Relaxed structures: BaFe2As2

Films of BaFe2As2 with (100) faces were cut to different thicknesses. Each has the bulk's composition, and bare surfaces. The in-plane lattice was held at the bulk's, and all atoms relaxed.

The (100) surface of BaFe2As2 (I4/mmm), 4.0 Å film, relaxed in PBE (VASP) (doubtful):
10
Lattice="12.5818 0 0 0 3.9638 0 0 0 14.9818" pbc="T T F"
As 3.108 1.982 5.768
As 9.474 1.982 5.768
Fe 3.242 0 6.939
Fe 9.34 0 6.939
Ba 0 0 7.525
Ba 6.291 1.982 7.457
Fe 3.049 1.982 8.043
Fe 9.533 1.982 8.043
As 3.183 0 9.214
As 9.398 0 9.214

The (100) surface of BaFe2As2 (I4/mmm), 5.9 Å film, relaxed in PBE (VASP) (doubtful):
15
Lattice="12.5818 0 0 0 3.9638 0 0 0 16.9637" pbc="T T F"
As 2.44 1.982 6.339
Ba 6.291 1.982 6.329
As 10.141 1.982 6.339
Fe 2.988 0 7.13
Fe 9.594 0 7.13
Ba 0 0 8.482
As 4.817 0 8.482
As 7.765 0 8.482
Fe 3.538 1.982 8.482
Fe 9.044 1.982 8.482
Fe 2.988 0 9.833
Fe 9.594 0 9.833
As 2.44 1.982 10.625
Ba 6.291 1.982 10.634
As 10.141 1.982 10.625

The (100) surface of BaFe2As2 (I4/mmm), 7.9 Å film, relaxed in PBE (VASP) (doubtful):
20
Lattice="12.5818 0 0 0 3.9638 0 0 0 18.9455" pbc="T T F"
As 2.861 1.982 6.625
As 9.72 1.982 6.625
Ba 6.291 1.982 6.797
Ba 0 0 7.369
Fe 3.519 0 7.459
Fe 9.063 0 7.459
Fe 3.687 1.982 8.955
Fe 8.895 1.982 8.955
As 4.838 0 9.325
As 7.744 0 9.325
As 1.453 1.982 9.621
As 11.129 1.982 9.621
Fe 2.604 0 9.991
Fe 9.978 0 9.991
Fe 2.772 1.982 11.487
Fe 9.81 1.982 11.487
Ba 6.291 1.982 11.577
Ba 0 0 12.148
As 3.43 0 12.321
As 9.152 0 12.321
